Relaxed structures: HfZrS4

Films of HfZrS4 with (100) faces were cut to different thicknesses. Each has the bulk's composition, and bare surfaces. The in-plane lattice was held at the bulk's, and all atoms relaxed.

HfZrS4 (I-4m2), relaxed in r2SCAN (VASP):
{"group": "I-4m2", "cell": {"a": 5.048, "c": 11.175}, "sites": [["Hf", "2d", 0, 0.5, 0.75], ["S", "4e", 0, 0, 0.228], ["S", "4f", 0, 0.5, 0.5257], ["Zr", "2a", 0, 0, 0]]}

The (100) surface of HfZrS4 (I-4m2), 5.1 Å film, relaxed in r2SCAN (VASP):
12
Lattice="5.0485 0 0 0 11.1741 0 0 0 15.5304" pbc="T T F"
S 0 5.903 6.342
S 2.524 8.094 6.329
S 0 10.755 6.294
S 2.524 3.182 6.386
Hf 0 8.371 6.838
Zr 2.524 5.598 6.912
Zr 0 0.011 8.618
Hf 2.524 2.784 8.692
S 0 8.769 9.145
S 2.524 0.316 9.188
S 0 2.507 9.202
S 2.524 5.168 9.236

The (100) surface of HfZrS4 (I-4m2), 5.1 Å film, relaxed in PBE (VASP):
12
Lattice="5.0608 0 0 0 11.2824 0 0 0 15.5304" pbc="T T F"
S 2.53 8.157 6.337
S 0 10.829 6.267
S 2.53 3.253 6.361
S 0 5.966 6.371
Zr 2.53 5.659 6.939
Hf 0 8.445 6.857
Zr 0 0.018 8.592
Hf 2.53 2.804 8.673
S 2.53 0.325 9.159
S 0 2.516 9.193
S 0 8.894 9.169
S 2.53 5.188 9.263

The (100) surface of HfZrS4 (I-4m2), 7.6 Å film, relaxed in r2SCAN (VASP):
18
Lattice="5.0485 0 0 0 11.1741 0 0 0 18.0608" pbc="T T F"
S 0 5.927 6.021
S 2.524 8.087 6.125
S 2.524 3.163 6.535
S 0 10.758 6.526
Zr 2.524 5.523 6.625
Hf 0 8.417 6.656
Zr 0 0.005 9.03
S 2.524 0.33 9.03
S 0 2.538 9.03
Hf 2.524 2.805 9.03
S 2.524 5.49 9.03
S 0 8.443 9.03
Zr 2.524 5.523 11.436
Hf 0 8.417 11.405
S 2.524 3.163 11.526
S 0 10.758 11.535
S 2.524 8.087 11.935
S 0 5.927 12.04

The (100) surface of HfZrS4 (I-4m2), 7.6 Å film, relaxed in PBE (VASP):
18
Lattice="5.0608 0 0 0 11.2824 0 0 0 18.0608" pbc="T T F"
S 0 5.992 6.002
S 2.53 8.148 6.089
S 2.53 3.219 6.525
S 0 10.844 6.522
Zr 2.53 5.587 6.624
Hf 0 8.488 6.648
S 2.53 0.35 9.03
S 0 2.542 9.03
Hf 2.53 2.841 9.03
S 2.53 5.542 9.03
S 0 8.535 9.03
Zr 0 11.278 9.03
Zr 2.53 5.587 11.437
Hf 0 8.488 11.413
S 2.53 3.219 11.536
S 0 10.844 11.539
S 2.53 8.148 11.972
S 0 5.992 12.058

The (100) surface of HfZrS4 (I-4m2), 10.1 Å film, relaxed in r2SCAN (VASP):
24
Lattice="5.0485 0 0 0 11.1741 0 0 0 20.5911" pbc="T T F"
S 0 5.918 6.179
S 2.524 8.085 6.263
S 2.524 3.193 6.415
S 0 10.715 6.361
Zr 2.524 5.576 6.793
Hf 0 8.359 6.797
Zr 0 0.037 8.736
Hf 2.524 2.778 8.795
S 2.524 0.294 8.968
S 0 2.554 8.971
S 0 8.628 9.13
S 2.524 5.319 9.15
S 0 10.906 11.441
S 2.524 3.041 11.461
S 0 5.881 11.623
S 2.524 8.141 11.62
Hf 0 8.365 11.796
Zr 2.524 5.624 11.855
Hf 2.524 2.772 13.794
Zr 0 11.163 13.798
S 2.524 5.128 14.23
S 0 8.78 14.176
S 0 2.498 14.328
S 2.524 0.331 14.412

The (100) surface of HfZrS4 (I-4m2), 10.1 Å film, relaxed in PBE (VASP):
24
Lattice="5.0608 0 0 0 11.2824 0 0 0 20.5911" pbc="T T F"
S 0 5.98 6.193
S 2.53 8.147 6.252
S 0 10.791 6.339
S 2.53 3.264 6.39
Zr 2.53 5.644 6.817
Hf 0 8.429 6.807
Zr 0 0.039 8.712
Hf 2.53 2.8 8.773
S 2.53 0.306 8.936
S 0 2.563 8.949
S 0 8.736 9.147
S 2.53 5.352 9.175
S 2.53 3.095 11.444
S 0 10.993 11.416
S 2.53 8.204 11.642
S 0 5.948 11.655
Hf 0 8.441 11.818
Zr 2.53 5.681 11.879
Zr 0 0.003 13.774
Hf 2.53 2.787 13.784
S 0 8.906 14.201
S 0 2.506 14.339
S 2.53 5.15 14.252
S 2.53 0.339 14.398
